Relaxed structures from a DFT study of Si on O's site in GeO2 (P3121)

They can include metastable forms and reference structures, such as a clean host or a free molecule. Learned potentials proposed many of the starting structures, and made any amorphous part.

A periodic cell (Ge24O47Si, charge -2), relaxed in r2SCAN:
72
Lattice="-4.9875 -8.6387 0 -9.9751 0 0 0 0 -11.3487" pbc="T T T"
Ge -1.164 -1.936 -11.304
Ge -3.914 -6.085 -11.207
Ge -8.448 -6.305 -11.128
O -6.804 -0.167 -10.977
O -9.331 -4.753 -10.865
O -3.98 -4.267 -10.883
O -1.849 -0.402 -10.794
Si -6.243 -6.144 -10.031
O -9.088 -7.589 -9.92
O -11.223 -2.933 -9.855
O -6.207 -2.593 -9.913
O -13.568 -7.11 -9.73
Ge -5.29 -4.103 -9.628
Ge -12.632 -8.539 -9.446
Ge -10.233 -4.325 -9.438
Ge -2.9 -0.112 -9.364
O -3.774 -1.581 -8.976
O -8.731 -1.228 -8.983
O -11.291 -5.578 -8.825
O -9.124 -3.927 -8.11
O -11.572 -8.331 -8.039
O -4.442 -4.023 -8.025
O -6.902 -8.473 -7.91
Ge -6.087 -6.842 -7.76
Ge -8.567 -2.334 -7.623
Ge -11.047 -6.731 -7.523
Ge -3.646 -2.548 -7.515
O -9.374 -6.937 -7.054
O -6.916 -2.558 -7.072
O -4.49 -7.186 -6.982
O -1.983 -2.832 -6.994
O -6.859 -6.038 -6.313
O -9.438 -1.763 -6.201
O -4.416 -1.707 -6.152
O -11.925 -6.124 -6.122
Ge -13.627 -6.332 -5.704
Ge -8.47 -6.283 -5.688
Ge -11.087 -2.053 -5.67
Ge -6.096 -1.894 -5.665
O -4.144 -4.684 -5.265
O -1.69 -0.474 -5.169
O -9.168 -4.759 -5.131
O -6.708 -0.341 -5.119
O -8.698 -7.368 -4.306
O -6.272 -3.009 -4.307
O -13.732 -7.27 -4.207
O -11.218 -3.087 -4.247
Ge -5.2 -4.342 -3.89
Ge -2.706 -0.075 -3.789
Ge -12.678 -8.576 -3.695
Ge -10.184 -4.419 -3.722
O -6.165 -5.771 -3.578
O -3.725 -1.435 -3.342
O -8.759 -1.281 -3.274
O -11.206 -5.709 -3.141
O -6.695 -8.3 -2.4
O -4.299 -3.977 -2.411
O -9.173 -3.928 -2.369
O -11.665 -8.258 -2.303
Ge -6.096 -6.668 -2.041
Ge -3.621 -2.44 -1.884
Ge -8.615 -2.348 -1.874
Ge -11.126 -6.686 -1.631
O -4.456 -6.852 -1.435
O -1.955 -2.658 -1.365
O -6.935 -2.532 -1.39
O -9.46 -6.955 -1.161
O -7.13 -5.725 -0.995
O -4.439 -1.532 -0.618
O -9.477 -1.677 -0.487
O -12.134 -5.974 -0.405
Ge -6.097 -1.707 -0.074

A periodic cell (Ge24O47Si), relaxed in r2SCAN:
72
Lattice="-4.9875 -8.6387 0 -9.9751 0 0 0 0 -11.3487" pbc="T T T"
Ge -3.88 -6.226 -11.307
Ge -1.169 -1.895 -11.345
O -9.421 -4.717 -10.95
O -6.86 -0.118 -11.028
O -1.699 -0.278 -10.899
O -4.861 -4.905 -10.714
O -8.87 -7.393 -9.999
O -13.83 -7.257 -9.861
O -11.293 -2.907 -9.892
Ge -6.448 -5.365 -9.742
O -6.133 -2.232 -9.671
Ge -12.693 -8.527 -9.481
Ge -10.287 -4.29 -9.483
Ge -7.629 -8.523 -9.439
O -3.588 -1.283 -8.957
O -8.762 -1.218 -8.959
O -11.309 -5.574 -8.866
Si -5.908 -3.41 -8.581
O -9.117 -3.912 -8.182
O -11.594 -8.271 -8.122
O -6.622 -8.268 -8.021
O -4.446 -3.591 -7.904
Ge -5.864 -6.634 -7.731
Ge -10.982 -6.717 -7.553
Ge -8.605 -2.33 -7.632
Ge -3.417 -2.216 -7.5
O -9.278 -6.905 -7.176
O -6.808 -2.631 -7.22
O -4.285 -7.106 -7.008
O -1.815 -2.731 -7.008
O -6.773 -6.003 -6.255
O -11.761 -6.161 -6.071
O -9.269 -1.814 -6.102
O -4.331 -1.484 -6.146
Ge -8.417 -6.297 -5.747
Ge -5.951 -1.945 -5.664
Ge -13.461 -6.369 -5.64
Ge -10.949 -2.057 -5.594
O -9.152 -4.79 -5.171
O -4.024 -4.752 -5.157
O -6.77 -0.482 -5.192
O -1.663 -0.497 -5.2
O -8.717 -7.403 -4.389
O -6.207 -3.142 -4.418
O -13.735 -7.398 -4.223
O -11.161 -3.103 -4.209
Ge -2.769 -0.137 -3.874
Ge -5.152 -4.448 -3.839
Ge -10.155 -4.486 -3.75
Ge -7.749 -0.118 -3.748
O -6.173 -5.829 -3.488
O -3.817 -1.474 -3.392
O -11.301 -5.721 -3.256
O -8.726 -1.501 -3.281
O -6.787 -8.429 -2.442
O -9.146 -4.088 -2.351
O -11.766 -8.343 -2.345
O -4.327 -4.004 -2.337
Ge -6.172 -6.835 -2.031
Ge -3.658 -2.428 -1.904
Ge -11.288 -6.727 -1.793
Ge -8.594 -2.505 -1.823
O -2.004 -2.661 -1.353
O -4.578 -7.096 -1.345
O -9.646 -7.032 -1.288
O -6.947 -2.671 -1.199
O -7.185 -5.962 -0.906
O -4.442 -1.604 -0.554
O -12.209 -5.89 -0.527
O -9.463 -1.754 -0.491
Ge -8.675 -6.274 -0.021
Ge -6.101 -1.683 -0.003

A periodic cell (Ge24O47Si, charge +2), relaxed in r2SCAN:
72
Lattice="-4.9875 -8.6387 0 -9.9751 0 0 0 0 -11.3487" pbc="T T T"
Ge -8.693 -6.355 -11.296
Ge -13.519 -6.293 -11.343
O -6.852 -0.093 -11.078
O -9.245 -4.751 -10.86
O -1.695 -0.362 -10.856
O -4.554 -4.932 -10.794
O -13.71 -7.26 -9.88
O -11.314 -3.004 -9.944
O -8.678 -7.309 -9.82
Ge -5.972 -5.441 -9.819
O -6.366 -2.234 -9.787
Ge -12.68 -8.635 -9.501
Ge -10.302 -4.362 -9.491
Ge -2.699 -0.09 -9.433
O -11.295 -5.703 -8.965
O -3.746 -1.408 -8.977
O -8.883 -1.206 -8.98
Si -6.102 -3.338 -8.671
O -9.172 -3.944 -8.181
O -11.616 -8.367 -8.119
O -6.691 -8.473 -7.994
O -4.661 -3.683 -8.012
Ge -5.959 -6.873 -7.766
Ge -11.073 -6.779 -7.564
Ge -8.776 -2.325 -7.646
Ge -3.575 -2.347 -7.505
O -6.952 -2.665 -7.297
O -4.356 -7.091 -7.065
O -9.39 -6.99 -7.118
O -1.953 -2.726 -6.98
O -6.863 -5.948 -6.51
O -11.899 -6.092 -6.166
O -4.462 -1.607 -6.164
O -9.411 -1.775 -6.13
Ge -8.472 -6.232 -5.82
Ge -13.568 -6.336 -5.659
Ge -6.101 -1.97 -5.694
Ge -11.084 -2 -5.575
O -9.129 -4.678 -5.285
O -6.893 -0.477 -5.278
O -4.249 -4.767 -5.184
O -1.649 -0.402 -5.101
O -6.34 -3.115 -4.397
O -8.609 -7.208 -4.349
O -13.771 -7.346 -4.221
O -11.217 -3.094 -4.217
Ge -7.696 -8.58 -3.762
Ge -10.115 -4.422 -3.836
Ge -5.226 -4.353 -3.774
Ge -7.773 -0.073 -3.778
O -11.152 -5.771 -3.385
O -8.785 -1.412 -3.267
O -3.781 -1.273 -3.33
O -6.292 -5.607 -3.132
O -11.664 -8.347 -2.433
O -9.142 -4.071 -2.395
O -4.25 -3.89 -2.386
O -6.822 -8.206 -2.26
Ge -11.085 -6.754 -1.936
Ge -8.59 -2.484 -1.875
Ge -3.602 -2.321 -1.92
Ge -6.049 -6.709 -1.785
O -9.423 -7.057 -1.365
O -1.948 -2.606 -1.406
O -4.401 -7.066 -1.344
O -6.912 -2.665 -1.323
O -11.912 -5.919 -0.593
O -9.395 -1.808 -0.458
O -4.421 -1.599 -0.516
O -6.891 -6.079 -0.206
Ge -6.121 -1.653 -0.121
Ge -11.085 -1.949 -0.008

A periodic cell (Ge24O47Si, charge +4), relaxed in r2SCAN:
72
Lattice="-4.9875 -8.6387 0 -9.9751 0 0 0 0 -11.3487" pbc="T T T"
O -1.809 -0.266 -11.029
O -4.216 -4.479 -10.896
O -6.744 -0.31 -10.937
O -9.288 -4.53 -10.826
O -8.817 -7.155 -9.92
O -13.871 -7.097 -9.858
O -6.409 -3.036 -9.931
O -11.322 -2.779 -9.904
Ge -7.693 -8.458 -9.59
Ge -12.632 -8.495 -9.527
Ge -5.315 -4.363 -9.474
Ge -10.3 -4.122 -9.432
O -8.837 -1.044 -9.024
O -11.247 -5.524 -8.936
O -3.683 -1.046 -8.829
Si -5.176 -6.718 -8.743
O -6.349 -7.819 -8.516
O -11.717 -8.118 -8.084
O -4.377 -3.83 -8.059
O -9.396 -3.656 -7.959
Ge -8.653 -2.109 -7.651
Ge -10.883 -6.629 -7.622
Ge -3.687 -2.288 -7.6
O -4.449 -6.919 -7.204
O -9.225 -6.919 -7.141
O -2.056 -2.753 -7.075
O -7.083 -2.439 -6.997
O -9.804 -1.157 -6.436
O -11.77 -5.978 -6.19
O -4.452 -1.619 -6.154
Ge -5.539 -8.009 -5.992
O -6.669 -6.639 -5.955
Ge -13.439 -6.074 -5.8
Ge -11.192 -2.158 -5.691
Ge -8.423 -6.453 -5.638
Ge -6.104 -1.876 -5.63
O -8.952 -4.841 -5.158
O -6.752 -0.302 -5.151
O -4.207 -4.673 -5.139
O -1.748 -0.514 -5.079
O -14.069 -7.544 -4.809
O -8.922 -7.507 -4.305
O -11.074 -3.153 -4.312
O -6.308 -3.009 -4.298
Ge -10.047 -4.513 -3.804
Ge -7.88 -0.07 -3.838
Ge -5.304 -4.337 -3.746
Ge -2.901 -0.096 -3.63
O -11.252 -5.731 -3.383
O -8.887 -1.433 -3.426
O -6.346 -5.691 -3.321
O -3.798 -1.536 -3.287
O -6.758 -8.282 -2.385
O -12.096 -8.154 -2.378
O -4.298 -4.082 -2.315
O -9.182 -4.048 -2.348
Ge -11.175 -6.719 -1.92
Ge -6.25 -6.675 -1.851
Ge -8.659 -2.416 -1.932
Ge -3.672 -2.511 -1.792
O -6.966 -2.562 -1.464
O -9.507 -6.931 -1.393
O -4.569 -6.933 -1.35
O -1.98 -2.701 -1.384
O -9.468 -1.645 -0.573
O -11.958 -6.029 -0.479
O -4.503 -1.72 -0.454
O -7.03 -5.96 -0.442
Ge -3.688 -6.017 -0.162
Ge -1.162 -1.865 -0.063
Ge -8.746 -6.119 -0.006
Ge -6.189 -1.964 -0.004

A periodic cell (Ge24O47Si, charge -1, atomic moments summing to 0.6 μB), relaxed in r2SCAN:
72
Lattice="-4.9875 -8.6387 0 -9.9751 0 0 0 0 -11.3487" pbc="T T T"
Ge -6.095 -1.875 -11.335
Ge -1.186 -1.889 -11.281
Ge -8.546 -6.333 -10.952
O -3.762 -4.48 -10.994
O -6.795 -0.331 -10.897
O -9.364 -4.754 -10.755
O -1.972 -0.4 -10.761
Si -6.26 -6.37 -10.287
O -13.762 -7.22 -10.16
O -6.181 -2.968 -9.978
O -11.313 -2.912 -9.86
O -9.189 -7.573 -9.791
Ge -5.116 -4.396 -9.753
Ge -12.797 -8.549 -9.518
Ge -10.346 -4.293 -9.384
Ge -3.024 -0.18 -9.311
O -3.956 -1.627 -8.979
O -8.871 -1.23 -9.004
O -11.41 -5.566 -8.82
O -11.833 -8.232 -8.077
O -4.39 -4.174 -8.117
O -9.268 -3.891 -8.041
O -7.071 -8.518 -7.849
Ge -6.398 -6.799 -7.756
Ge -8.707 -2.287 -7.593
Ge -11.21 -6.696 -7.484
Ge -3.78 -2.628 -7.533
O -4.68 -7.082 -7.155
O -7.047 -2.518 -7.07
O -2.104 -2.811 -6.997
O -9.574 -6.959 -6.912
O -9.582 -1.665 -6.201
O -12.132 -6.083 -6.12
O -6.99 -6.125 -6.14
O -4.539 -1.82 -6.148
Ge -3.877 -6.317 -5.804
Ge -6.228 -1.874 -5.655
Ge -1.272 -1.944 -5.705
Ge -8.637 -6.24 -5.592
O -4.37 -4.685 -5.302
O -9.263 -4.645 -5.156
O -1.852 -0.366 -5.204
O -6.81 -0.289 -5.18
O -13.9 -7.308 -4.313
O -6.391 -2.954 -4.252
O -11.324 -2.942 -4.239
O -8.736 -7.223 -4.114
Ge -5.273 -4.251 -3.854
Ge -7.668 -8.567 -3.721
Ge -12.65 -8.428 -3.694
Ge -10.235 -4.231 -3.742
O -6.172 -5.653 -3.264
O -11.147 -5.61 -3.165
O -3.735 -1.234 -3.218
O -8.718 -1.101 -3.164
O -11.355 -8.23 -2.501
O -4.218 -3.89 -2.48
O -6.452 -8.302 -2.441
O -9.218 -3.789 -2.376
Ge -5.464 -6.869 -2.205
Ge -3.595 -2.36 -1.874
O -13.697 -6.949 -1.843
Ge -10.768 -6.7 -1.812
Ge -8.617 -2.239 -1.832
O -6.961 -2.582 -1.354
O -1.931 -2.609 -1.366
O -9.098 -6.869 -1.246
O -5.615 -6.299 -0.499
O -4.442 -1.621 -0.521
O -11.633 -6.114 -0.388
O -9.497 -1.576 -0.441
Ge -13.402 -6.144 -0.218

A periodic cell (Ge24O47Si, charge +1, atomic moments summing to 0.7 μB), relaxed in r2SCAN:
72
Lattice="-4.9875 -8.6387 0 -9.9751 0 0 0 0 -11.3487" pbc="T T T"
Ge -3.767 -6.252 -11.329
O -6.864 -0.095 -11.064
O -9.314 -4.726 -10.91
O -1.688 -0.317 -10.904
O -4.728 -4.908 -10.71
O -13.793 -7.26 -9.876
O -8.724 -7.282 -9.924
O -11.288 -2.949 -9.915
Ge -6.189 -5.361 -9.677
O -6.231 -2.199 -9.722
Ge -12.686 -8.563 -9.497
Ge -7.63 -8.591 -9.461
Ge -10.274 -4.318 -9.486
O -3.646 -1.302 -8.978
O -8.811 -1.205 -8.97
O -11.293 -5.622 -8.913
Si -5.968 -3.306 -8.594
O -9.122 -3.915 -8.182
O -11.593 -8.303 -8.135
O -6.635 -8.356 -8.023
O -4.519 -3.569 -7.924
Ge -5.893 -6.754 -7.704
Ge -11.01 -6.738 -7.564
Ge -8.675 -2.313 -7.635
Ge -3.458 -2.215 -7.5
O -9.31 -6.925 -7.17
O -6.86 -2.61 -7.247
O -4.292 -7.119 -7.022
O -1.859 -2.712 -6.998
O -6.794 -6.016 -6.305
O -4.37 -1.476 -6.157
O -11.804 -6.138 -6.107
O -9.319 -1.789 -6.107
Ge -8.446 -6.284 -5.765
Ge -5.988 -1.932 -5.672
Ge -13.488 -6.364 -5.639
Ge -10.994 -2.034 -5.578
O -9.141 -4.753 -5.209
O -4.104 -4.768 -5.164
O -6.824 -0.472 -5.229
O -1.663 -0.462 -5.164
O -8.716 -7.355 -4.379
O -6.245 -3.126 -4.428
O -13.766 -7.391 -4.223
O -11.181 -3.105 -4.209
Ge -10.149 -4.476 -3.784
Ge -5.189 -4.42 -3.821
Ge -7.788 -0.127 -3.772
Ge -2.765 -0.077 -3.841
O -6.263 -5.737 -3.369
O -3.808 -1.425 -3.381
O -11.271 -5.749 -3.324
O -8.761 -1.508 -3.297
O -11.765 -8.368 -2.385
O -6.82 -8.351 -2.388
O -9.152 -4.115 -2.359
O -4.319 -3.974 -2.348
Ge -6.153 -6.788 -1.952
Ge -11.261 -6.753 -1.873
Ge -8.598 -2.523 -1.852
Ge -3.646 -2.403 -1.914
O -9.606 -7.074 -1.355
O -4.521 -7.057 -1.37
O -1.995 -2.661 -1.373
O -6.938 -2.678 -1.252
O -7.064 -6.052 -0.611
O -12.109 -5.906 -0.561
O -4.441 -1.596 -0.551
O -9.44 -1.784 -0.495
Ge -8.724 -6.313 -0.057
Ge -6.12 -1.659 -0.068
Ge -1.146 -1.93 -0.011

A periodic cell (Ge24O47Si, charge +3, atomic moments summing to 0.8 μB), relaxed in r2SCAN:
72
Lattice="-4.9875 -8.6387 0 -9.9751 0 0 0 0 -11.3487" pbc="T T T"
O -9.375 -4.562 -10.957
O -1.793 -0.256 -10.993
O -4.152 -4.502 -10.937
O -6.827 -0.355 -10.883
O -6.42 -3.087 -9.975
O -13.868 -7.135 -9.855
O -8.808 -7.114 -9.946
O -11.312 -2.811 -9.895
Ge -7.662 -8.383 -9.566
Ge -5.236 -4.319 -9.5
Ge -10.289 -4.181 -9.49
Ge -12.694 -8.581 -9.439
O -11.276 -5.554 -8.981
O -8.864 -1.122 -8.868
Si -5.119 -6.603 -8.743
O -3.633 -0.937 -8.745
O -6.335 -7.661 -8.542
O -11.722 -8.131 -8.059
O -9.238 -3.859 -8.099
O -4.246 -3.745 -8.147
Ge -10.915 -6.62 -7.632
Ge -8.603 -2.314 -7.574
Ge -3.592 -2.234 -7.568
O -4.409 -6.673 -7.244
O -9.264 -6.909 -7.127
O -1.949 -2.654 -7.078
O -6.934 -2.549 -7.104
O -11.749 -5.932 -6.193
O -9.513 -1.613 -6.183
Ge -5.71 -7.875 -6.096
O -4.413 -1.646 -6.117
O -6.757 -6.438 -5.934
Ge -13.419 -6.039 -5.784
Ge -6.091 -1.919 -5.678
Ge -8.505 -6.37 -5.625
Ge -11.105 -2.169 -5.62
O -9.095 -4.778 -5.152
O -6.793 -0.362 -5.22
O -4.185 -4.618 -5.142
O -1.769 -0.542 -5.05
O -14.031 -7.47 -4.796
O -8.918 -7.463 -4.291
O -6.328 -3.013 -4.312
O -11.284 -3.195 -4.247
Ge -7.924 -0.068 -3.918
Ge -10.165 -4.479 -3.769
Ge -5.293 -4.316 -3.762
Ge -2.91 -0.086 -3.648
O -11.302 -5.762 -3.36
O -8.958 -1.385 -3.399
O -6.316 -5.681 -3.323
O -3.889 -1.452 -3.22
O -6.77 -8.277 -2.386
O -12.058 -8.242 -2.45
O -9.227 -4.017 -2.358
O -4.309 -4.044 -2.319
Ge -11.176 -6.807 -1.948
Ge -6.224 -6.682 -1.871
Ge -8.688 -2.388 -1.939
Ge -3.7 -2.479 -1.776
O -6.995 -2.559 -1.477
O -9.501 -7.004 -1.429
O -4.551 -6.953 -1.353
O -2.004 -2.656 -1.367
O -11.934 -6.12 -0.491
O -7.03 -5.958 -0.48
O -9.473 -1.657 -0.54
O -4.531 -1.733 -0.408
Ge -8.75 -6.136 -0.072
Ge -3.655 -6.074 -0.144
Ge -6.229 -1.972 -0.007
Ge -1.17 -1.863 -0.031

A periodic cell (Ge24O47Si, charge -2), relaxed in r2SCAN:
72
Lattice="-4.9875 -8.6387 0 -9.9751 0 0 0 0 -11.3487" pbc="T T T"
Ge -8.664 -6.241 -11.337
O -9.544 -4.743 -10.97
O -1.701 -0.308 -11.007
O -6.861 -0.085 -11.014
O -4.865 -4.949 -10.808
O -8.797 -7.371 -9.977
O -11.362 -2.912 -9.96
O -13.966 -7.351 -9.947
Ge -6.421 -5.157 -9.747
O -5.91 -2.106 -9.676
Ge -12.785 -8.563 -9.506
Ge -7.543 -8.521 -9.504
Ge -10.41 -4.312 -9.498
O -8.771 -1.337 -9.066
O -11.462 -5.588 -8.907
O -3.463 -1.242 -8.921
Si -5.747 -3.26 -8.535
O -9.255 -3.986 -8.198
O -11.787 -8.229 -8.088
O -6.467 -8.222 -8.146
Ge -5.882 -6.536 -7.808
O -4.332 -3.312 -7.726
Ge -8.543 -2.448 -7.719
Ge -11.162 -6.675 -7.532
O -6.85 -2.786 -7.389
Ge -3.258 -1.938 -7.315
O -9.447 -6.859 -7.217
O -4.316 -6.927 -7.022
O -1.662 -2.652 -6.997
O -6.877 -6.024 -6.364
O -9.087 -1.86 -6.157
O -11.88 -6.04 -6.051
O -3.608 -0.826 -5.999
Ge -8.504 -6.33 -5.813
Ge -13.576 -6.273 -5.563
Ge -10.742 -2.028 -5.589
Ge -5.687 -2.093 -5.307
O -9.164 -4.807 -5.195
O -4.22 -4.731 -4.986
O -6.594 -0.515 -5.039
O -1.224 -0.444 -5.012
O -8.668 -7.381 -4.408
Ge -2.849 -0.309 -4.264
O -13.723 -7.399 -4.214
O -11.077 -3.107 -4.232
O -6.461 -3.156 -3.908
Ge -7.704 -0.111 -3.766
Ge -10.113 -4.498 -3.744
Ge -5.359 -4.493 -3.625
O -3.84 -1.661 -3.563
O -6.235 -6.004 -3.474
O -8.748 -1.446 -3.254
O -11.263 -5.719 -3.228
O -7.113 -8.596 -2.569
O -9.075 -4.106 -2.36
O -11.809 -8.34 -2.289
O -4.342 -4.083 -2.215
Ge -6.344 -7.107 -2.099
Ge -3.671 -2.458 -1.985
Ge -8.523 -2.507 -1.864
Ge -11.303 -6.734 -1.769
O -4.715 -7.291 -1.407
O -2.028 -2.729 -1.41
O -9.681 -7.019 -1.216
O -6.952 -2.697 -1.072
O -7.157 -6.125 -0.876
O -4.435 -1.508 -0.694
O -12.343 -5.943 -0.579
O -9.473 -1.811 -0.545
Ge -4.02 -6.343 -0.072
Ge -1.179 -1.94 -0.082
Ge -6.042 -1.62 -0.006

A periodic cell (Ge24O47Si, charge +2), relaxed in r2SCAN:
72
Lattice="-4.9875 -8.6387 0 -9.9751 0 0 0 0 -11.3487" pbc="T T T"
Ge -3.646 -6.266 -11.329
Ge -1.163 -1.813 -11.202
O -9.301 -4.71 -10.858
O -4.145 -4.662 -10.86
O -6.805 -0.396 -10.89
O -1.723 -0.279 -10.509
O -8.957 -7.319 -9.96
O -6.372 -3.053 -10.046
O -11.335 -2.987 -9.903
O -13.793 -7.358 -9.727
Ge -10.309 -4.338 -9.46
Ge -5.237 -4.271 -9.521
Ge -7.597 -0.127 -9.372
Ge -7.97 -8.602 -9.26
O -5.851 -5.878 -9.018
O -3.998 -1.398 -9.03
O -11.41 -5.604 -8.903
O -8.801 -1.28 -8.844
Si -4.831 -6.952 -8.358
O -9.266 -3.997 -8.058
O -11.566 -8.295 -8.037
O -4.338 -3.954 -8.047
Ge -3.722 -2.388 -7.591
Ge -11.107 -6.659 -7.521
Ge -8.601 -2.467 -7.531
Ge -6.679 -7.882 -7.202
O -13.72 -6.623 -7.239
O -1.997 -2.535 -7.203
O -9.401 -6.861 -7.137
O -6.921 -2.665 -7.075
O -6.976 -6.408 -6.225
O -9.467 -1.746 -6.163
O -4.456 -1.653 -6.168
O -11.62 -5.98 -5.947
Ge -8.659 -6.208 -5.675
Ge -11.131 -2.072 -5.73
Ge -6.123 -1.937 -5.664
Ge -13.336 -6.125 -5.555
O -1.821 -0.374 -5.472
O -4.162 -4.625 -5.161
O -6.843 -0.4 -5.217
O -9.146 -4.631 -5.081
O -13.817 -7.318 -4.355
O -8.905 -7.343 -4.331
O -11.374 -3.047 -4.309
O -6.271 -2.99 -4.265
Ge -7.773 -8.595 -3.89
Ge -5.196 -4.28 -3.754
Ge -7.831 -0.039 -3.8
Ge -10.281 -4.336 -3.737
O -3.693 -1.375 -3.416
O -6.229 -5.626 -3.288
O -8.93 -1.309 -3.281
O -11.37 -5.634 -3.237
O -6.695 -8.258 -2.545
O -11.792 -8.313 -2.409
O -9.394 -3.902 -2.289
O -4.197 -3.914 -2.346
Ge -11.141 -6.768 -1.894
Ge -6.145 -6.705 -1.901
Ge -3.583 -2.318 -1.913
Ge -8.747 -2.328 -1.84
O -9.452 -6.959 -1.452
O -7.048 -2.617 -1.458
O -4.516 -7.05 -1.276
O -1.939 -2.42 -1.323
O -4.513 -1.629 -0.575
O -6.993 -6.069 -0.49
O -11.932 -6.212 -0.393
O -9.465 -1.607 -0.39
Ge -6.166 -1.958 -0.099
Ge -8.68 -6.279 -0.014

A periodic cell (Ge24O47Si, charge +4), relaxed in HSE06:
72
Lattice="-4.9875 -8.6387 0 -9.9751 0 0 0 0 -11.3487" pbc="T T T"
Ge -6.193 -1.99 -11.341
O -1.853 -0.359 -11.044
O -4.208 -4.526 -10.889
O -6.758 -0.373 -10.886
O -9.269 -4.588 -10.783
O -8.775 -7.193 -9.971
O -6.38 -3.091 -9.971
O -11.307 -2.853 -9.943
O -13.834 -7.112 -9.845
Ge -7.67 -8.474 -9.625
Ge -12.611 -8.521 -9.498
Ge -5.275 -4.365 -9.476
Ge -10.282 -4.148 -9.433
O -8.813 -1.032 -8.994
O -11.207 -5.521 -8.898
Si -5.147 -6.716 -8.761
O -3.614 -1.022 -8.801
O -6.329 -7.787 -8.638
O -11.684 -8.102 -8.11
O -4.36 -3.77 -8.104
O -9.432 -3.611 -7.975
Ge -10.901 -6.626 -7.605
Ge -3.71 -2.252 -7.603
Ge -8.7 -2.095 -7.646
O -4.469 -6.948 -7.192
O -9.272 -6.899 -7.105
O -2.124 -2.699 -7.006
O -7.176 -2.408 -6.952
O -9.862 -1.149 -6.447
O -11.823 -6.022 -6.205
O -4.54 -1.611 -6.214
O -6.701 -6.721 -5.99
Ge -5.531 -8.025 -5.924
Ge -13.472 -6.093 -5.831
Ge -1.237 -2.145 -5.675
Ge -8.426 -6.49 -5.639
Ge -6.147 -1.877 -5.643
O -4.23 -4.722 -5.159
O -8.894 -4.899 -5.121
O -6.77 -0.335 -5.111
O -1.699 -0.528 -4.994
O -14.063 -7.553 -4.819
O -10.976 -3.168 -4.372
O -8.889 -7.54 -4.323
O -6.275 -3.021 -4.342
Ge -9.982 -4.496 -3.814
Ge -5.292 -4.328 -3.781
Ge -7.86 -0.059 -3.812
Ge -2.883 -0.067 -3.586
O -11.186 -5.664 -3.355
O -8.869 -1.371 -3.36
O -6.282 -5.681 -3.321
O -3.755 -1.491 -3.247
O -6.761 -8.208 -2.38
O -12.097 -8.044 -2.423
O -9.146 -3.99 -2.386
O -4.311 -4.022 -2.38
Ge -11.17 -6.654 -1.927
Ge -6.231 -6.63 -1.854
Ge -8.667 -2.389 -1.911
Ge -3.69 -2.501 -1.801
O -9.546 -6.901 -1.367
O -2.03 -2.717 -1.369
O -7.004 -2.51 -1.435
O -4.591 -6.898 -1.309
O -9.525 -1.694 -0.578
O -11.982 -6.036 -0.496
O -7.062 -5.947 -0.493
O -4.539 -1.762 -0.475
Ge -3.677 -6.037 -0.141
Ge -1.193 -1.927 -0.067
Ge -8.736 -6.139 -0.011

A periodic cell (Ge24O47Si, charge +3, net moment 1 μB), relaxed in HSE06:
72
Lattice="-4.9875 -8.6387 0 -9.9751 0 0 0 0 -11.3487" pbc="T T T"
O -1.796 -0.324 -10.969
O -9.359 -4.632 -10.936
O -4.142 -4.547 -10.934
O -6.858 -0.405 -10.825
O -8.77 -7.167 -9.993
O -6.387 -3.122 -10.021
O -11.265 -2.865 -9.927
O -13.855 -7.146 -9.848
Ge -7.632 -8.398 -9.577
Ge -5.201 -4.306 -9.518
Ge -10.253 -4.207 -9.501
Ge -12.694 -8.597 -9.403
O -11.227 -5.543 -8.952
Si -5.098 -6.597 -8.759
O -8.841 -1.113 -8.817
O -3.555 -0.913 -8.701
O -6.319 -7.63 -8.604
O -4.242 -3.686 -8.199
O -11.712 -8.099 -8.082
O -9.216 -3.838 -8.141
Ge -10.938 -6.607 -7.619
Ge -8.617 -2.326 -7.566
Ge -3.606 -2.213 -7.568
O -4.433 -6.667 -7.231
O -9.314 -6.879 -7.089
O -6.975 -2.546 -7.078
O -1.999 -2.622 -7.031
O -11.798 -5.96 -6.209
O -9.525 -1.685 -6.185
O -4.469 -1.655 -6.162
Ge -5.741 -7.857 -6.075
O -6.809 -6.484 -5.911
Ge -13.441 -6.06 -5.79
Ge -6.113 -1.936 -5.687
Ge -8.543 -6.392 -5.603
Ge -11.105 -2.169 -5.627
O -6.8 -0.408 -5.198
O -9.086 -4.824 -5.102
O -4.176 -4.667 -5.121
O -1.727 -0.54 -5.029
O -14.016 -7.492 -4.824
O -8.901 -7.508 -4.31
O -11.245 -3.191 -4.28
O -6.279 -3.032 -4.345
Ge -7.911 -0.061 -3.925
Ge -10.147 -4.442 -3.76
Ge -5.266 -4.309 -3.771
Ge -2.881 -0.074 -3.642
O -8.93 -1.338 -3.365
O -11.26 -5.699 -3.32
O -6.249 -5.666 -3.31
O -3.831 -1.422 -3.199
O -12.063 -8.155 -2.509
O -6.771 -8.222 -2.408
O -4.317 -3.979 -2.351
O -9.225 -3.944 -2.385
Ge -11.185 -6.765 -1.955
Ge -6.215 -6.658 -1.881
Ge -8.698 -2.348 -1.932
Ge -3.715 -2.451 -1.777
O -9.547 -6.986 -1.413
O -7.037 -2.505 -1.448
O -4.584 -6.933 -1.312
O -2.055 -2.645 -1.334
O -9.523 -1.672 -0.562
O -11.968 -6.153 -0.506
O -7.069 -5.972 -0.534
O -4.577 -1.741 -0.438
Ge -8.747 -6.176 -0.082
Ge -3.656 -6.097 -0.135
Ge -6.244 -1.977 -0.001
Ge -1.182 -1.903 -0.028
